Relaxed structures: Na4BaN2

In Na4BaN2, one N atom in 8 was replaced by O or Se. All runs used one cell of 28 atoms, in which the atoms and the lattice relaxed.

Na4BaN2 (Fddd), relaxed in PBE (VASP):
{"group": "Fddd", "origin": 2, "cell": {"a": 6.462, "b": 6.464, "c": 30.085}, "sites": [["Ba", "8a", 0.125, 0.125, 0.125], ["N", "16g", 0.125, 0.125, 0.3153], ["Na", "16g", 0.125, 0.125, 0.0214], ["Na", "16g", 0.125, 0.125, 0.5632]]}

O substituting for N in Na4BaN2 (Fddd), 1 in 8, relaxed in PBE (VASP):
28
Lattice="-0.0336 6.4503 0 -6.454 0.0336 0.0019 0.0212 -3.2252 15.0887" pbc="T T T"
Na -0.811 0.81 0.636
Na -4.055 4.052 0.683
Na -4.037 0.827 1.901
N -2.439 2.438 1.927
Na -0.827 4.036 1.906
N -5.669 5.667 1.928
Ba -0.81 0.81 3.751
Ba -4.054 4.052 3.771
N -2.413 -0.791 5.572
Na -4.036 0.827 5.629
N -5.659 2.446 5.573
Na -0.826 4.036 5.652
Na -0.809 0.81 6.85
Na -4.053 4.052 6.869
Na -2.43 -0.769 8.186
Na -5.641 2.424 8.187
Na -5.641 -0.778 9.379
Na -2.429 2.432 9.378
N -0.808 0.81 9.613
N -4.052 4.052 9.61
Ba -2.382 -0.825 11.304
Ba -5.688 2.48 11.305
N -0.79 -2.415 13.054
Na -5.616 -0.752 13.193
Na -2.452 2.406 13.192
O -4.034 0.827 13.285
Na -2.415 -0.788 14.465
Na -5.653 2.442 14.466
